Relaxed structures: CaMgTe2Se8

Hydrostatic pressure was applied to CaMgTe2Se8. The atoms and the lattice relaxed at each pressure.

CaMgTe2Se8 (I-4), at 2 GPa, relaxed in PBEsol (VASP):
{"group": "I-4", "cell": {"a": 6.246, "c": 15.239}, "sites": [["Ca", "2b", 0, 0, 0.5], ["Mg", "2d", 0, 0.5, 0.75], ["Se", "8g", 0.2044, 0.7258, 0.8947], ["Se", "8g", 0.2062, 0.7864, 0.653], ["Te", "2a", 0, 0, 0], ["Te", "2c", 0, 0.5, 0.25]]}

CaMgTe2Se8 (I-4), at 4 GPa, relaxed in PBEsol (VASP):
{"group": "I-4", "cell": {"a": 6.197, "c": 15.016}, "sites": [["Ca", "2b", 0, 0, 0.5], ["Mg", "2d", 0, 0.5, 0.75], ["Se", "8g", 0.2056, 0.7263, 0.894], ["Se", "8g", 0.2071, 0.7857, 0.6523], ["Te", "2a", 0, 0, 0], ["Te", "2c", 0, 0.5, 0.25]]}

CaMgTe2Se8 (I-4), at 8 GPa, relaxed in PBEsol (VASP):
{"group": "I-4", "cell": {"a": 6.115, "c": 14.646}, "sites": [["Ca", "2b", 0, 0, 0.5], ["Mg", "2d", 0, 0.5, 0.75], ["Se", "8g", 0.2075, 0.7272, 0.8929], ["Se", "8g", 0.2088, 0.7843, 0.6512], ["Te", "2a", 0, 0, 0], ["Te", "2c", 0, 0.5, 0.25]]}
